Relaxed structures: Hf2ZrTiO8

A uniaxial stress strained Hf2ZrTiO8 along [110]. Positive strain is tensile. Indices refer to the conventional cell of the ordered crystal (I-42m). The atoms and the rest of the lattice relaxed, so that the only stress is the imposed one.

Hf2ZrTiO8 (I-42m), relaxed in revTPSS (VASP):
{"group": "I-42m", "cell": {"a": 5.024, "c": 10.4}, "sites": [["Hf", "4d", 0, 0.5, 0.25], ["O", "8i", 0.2119, 0.2119, 0.6561], ["O", "8i", 0.2241, 0.2241, 0.9055], ["Ti", "2a", 0, 0, 0], ["Zr", "2b", 0, 0, 0.5]]}

Hf2ZrTiO8 (I-42m), -2% uniaxial strain along [110], relaxed in r2SCAN (VASP):
{"group": "Fmm2", "cell": {"a": 6.942, "b": 7.23, "c": 10.414}, "sites": [["Hf", "8b", 0.25, 0.25, 0.2474], ["O", "8c", 0, 0.2021, 0.3406], ["O", "8c", 0, 0.2326, 0.0929], ["O", "8d", 0.2151, 0, 0.908], ["O", "8d", 0.2215, 0, 0.6566], ["Ti", "4a", 0, 0, 0.0117], ["Zr", "4a", 0, 0, 0.4975]]}

Hf2ZrTiO8 (I-42m), -2% uniaxial strain along [110], relaxed in PBEsol (VASP):
{"group": "Fmm2", "cell": {"a": 6.924, "b": 7.205, "c": 10.341}, "sites": [["Hf", "8b", 0.25, 0.25, 0.2476], ["O", "8c", 0, 0.2023, 0.3424], ["O", "8c", 0, 0.2319, 0.0942], ["O", "8d", 0.215, 0, 0.9063], ["O", "8d", 0.2211, 0, 0.6551], ["Ti", "4a", 0, 0, 0.0111], ["Zr", "4a", 0, 0, 0.4978]]}

Hf2ZrTiO8 (I-42m), -1% uniaxial strain along [110], relaxed in r2SCAN (VASP):
{"group": "Fmm2", "cell": {"a": 7.013, "b": 7.164, "c": 10.409}, "sites": [["Hf", "8b", 0.25, 0.25, 0.2487], ["O", "8c", 0, 0.2052, 0.3412], ["O", "8c", 0, 0.2288, 0.0929], ["O", "8d", 0.2166, 0, 0.657], ["O", "8d", 0.2186, 0, 0.9076], ["Ti", "4a", 0, 0, 0.0067], ["Zr", "4a", 0, 0, 0.4986]]}

Hf2ZrTiO8 (I-42m), -1% uniaxial strain along [110], relaxed in PBEsol (VASP):
{"group": "Fmm2", "cell": {"a": 6.995, "b": 7.141, "c": 10.336}, "sites": [["Hf", "8b", 0.25, 0.25, 0.2488], ["O", "8c", 0, 0.2056, 0.343], ["O", "8c", 0, 0.2282, 0.0943], ["O", "8d", 0.2165, 0, 0.6554], ["O", "8d", 0.2185, 0, 0.9059], ["Ti", "4a", 0, 0, 0.0063], ["Zr", "4a", 0, 0, 0.4988]]}

Hf2ZrTiO8 (I-42m), +1% uniaxial strain along [110], relaxed in r2SCAN (VASP):
{"group": "Fmm2", "cell": {"a": 7.005, "b": 7.155, "c": 10.416}, "sites": [["Hf", "8b", 0.25, 0.25, 0.2487], ["O", "8c", 0, 0.2053, 0.3413], ["O", "8c", 0, 0.2289, 0.093], ["O", "8d", 0.2168, 0, 0.6569], ["O", "8d", 0.2186, 0, 0.9075], ["Ti", "4a", 0, 0, 0.0067], ["Zr", "4a", 0, 0, 0.4986]]}

Hf2ZrTiO8 (I-42m), +1% uniaxial strain along [110], relaxed in PBEsol (VASP):
{"group": "Fmm2", "cell": {"a": 6.988, "b": 7.136, "c": 10.339}, "sites": [["Hf", "8b", 0.25, 0.25, 0.2488], ["O", "8c", 0, 0.2058, 0.343], ["O", "8c", 0, 0.2282, 0.0944], ["O", "8d", 0.2165, 0, 0.6554], ["O", "8d", 0.2186, 0, 0.9059], ["Ti", "4a", 0, 0, 0.0062], ["Zr", "4a", 0, 0, 0.4988]]}

Hf2ZrTiO8 (I-42m), +2% uniaxial strain along [110], relaxed in r2SCAN (VASP):
{"group": "Fmm2", "cell": {"a": 6.94, "b": 7.226, "c": 10.417}, "sites": [["Hf", "8b", 0.25, 0.25, 0.2474], ["O", "8c", 0, 0.2021, 0.3406], ["O", "8c", 0, 0.2326, 0.0929], ["O", "8d", 0.2152, 0, 0.908], ["O", "8d", 0.2215, 0, 0.6566], ["Ti", "4a", 0, 0, 0.0116], ["Zr", "4a", 0, 0, 0.4975]]}

Hf2ZrTiO8 (I-42m), +2% uniaxial strain along [110], relaxed in PBEsol (VASP):
{"group": "Fmm2", "cell": {"a": 6.924, "b": 7.207, "c": 10.341}, "sites": [["Hf", "8b", 0.25, 0.25, 0.2476], ["O", "8c", 0, 0.2023, 0.3424], ["O", "8c", 0, 0.2319, 0.0942], ["O", "8d", 0.215, 0, 0.9063], ["O", "8d", 0.2211, 0, 0.6551], ["Ti", "4a", 0, 0, 0.0111], ["Zr", "4a", 0, 0, 0.4978]]}

Hf2ZrTiO8 (I-42m), +2% uniaxial strain along [110], relaxed in revTPSS (VASP):
{"group": "Fmm2", "cell": {"a": 6.955, "b": 7.246, "c": 10.405}, "sites": [["Hf", "8b", 0.25, 0.25, 0.2477], ["O", "8c", 0, 0.2025, 0.3422], ["O", "8c", 0, 0.2338, 0.0944], ["O", "8d", 0.2149, 0, 0.9059], ["O", "8d", 0.224, 0, 0.6547], ["Ti", "4a", 0, 0, 0.0124], ["Zr", "4a", 0, 0, 0.4975]]}

Hf2ZrTiO8 (I-42m), +2% uniaxial strain along [110], other dimensions held, relaxed in r2SCAN (VASP):
{"group": "Fmm2", "cell": {"a": 7.084, "b": 7.226, "c": 10.413}, "sites": [["Hf", "8b", 0.25, 0.25, 0.2486], ["O", "8c", 0, 0.2044, 0.3402], ["O", "8c", 0, 0.2278, 0.0921], ["O", "8d", 0.2143, 0, 0.6582], ["O", "8d", 0.2188, 0, 0.9085], ["Ti", "4a", 0, 0, 0.006], ["Zr", "4a", 0, 0, 0.4987]]}

Hf2ZrTiO8 (I-42m), +2% uniaxial strain along [110], other dimensions held, relaxed in PBEsol (VASP):
{"group": "Fmm2", "cell": {"a": 7.065, "b": 7.207, "c": 10.339}, "sites": [["Hf", "8b", 0.25, 0.25, 0.2487], ["O", "8c", 0, 0.2045, 0.3419], ["O", "8c", 0, 0.2273, 0.0934], ["O", "8d", 0.2141, 0, 0.6567], ["O", "8d", 0.2186, 0, 0.907], ["Ti", "4a", 0, 0, 0.0057], ["Zr", "4a", 0, 0, 0.4989]]}
